Relaxed structures: Au

In pure Au, one Au atom in 32 was replaced by Hf or Ta. All runs used one cell of 32 atoms, in which the atoms and the lattice relaxed.

Hf substituting for Au in Au (Im-3m), 1 in 32, relaxed in PBEsol (GPAW):
{"group": "Fm-3m", "cell": {"a": 13.065}, "sites": [["Au", "4b", 0, 0, 0.5], ["Au", "8c", 0.25, 0.25, 0.25], ["Au", "24d", 0, 0.25, 0.25], ["Au", "24e", 0, 0, 0.2471], ["Au", "32f", 0.1242, 0.1242, 0.3758], ["Au", "32f", 0.1253, 0.1253, 0.1253], ["Hf", "4a", 0, 0, 0]]}

Ta substituting for Au in Au (Im-3m), 1 in 32, relaxed in PBEsol (GPAW):
{"group": "Fm-3m", "cell": {"a": 13.042}, "sites": [["Au", "4b", 0, 0, 0.5], ["Au", "8c", 0.25, 0.25, 0.25], ["Au", "24d", 0, 0.25, 0.25], ["Au", "24e", 0, 0, 0.2474], ["Au", "32f", 0.1241, 0.1241, 0.1241], ["Au", "32f", 0.1243, 0.1243, 0.3757], ["Ta", "4a", 0, 0, 0]]}
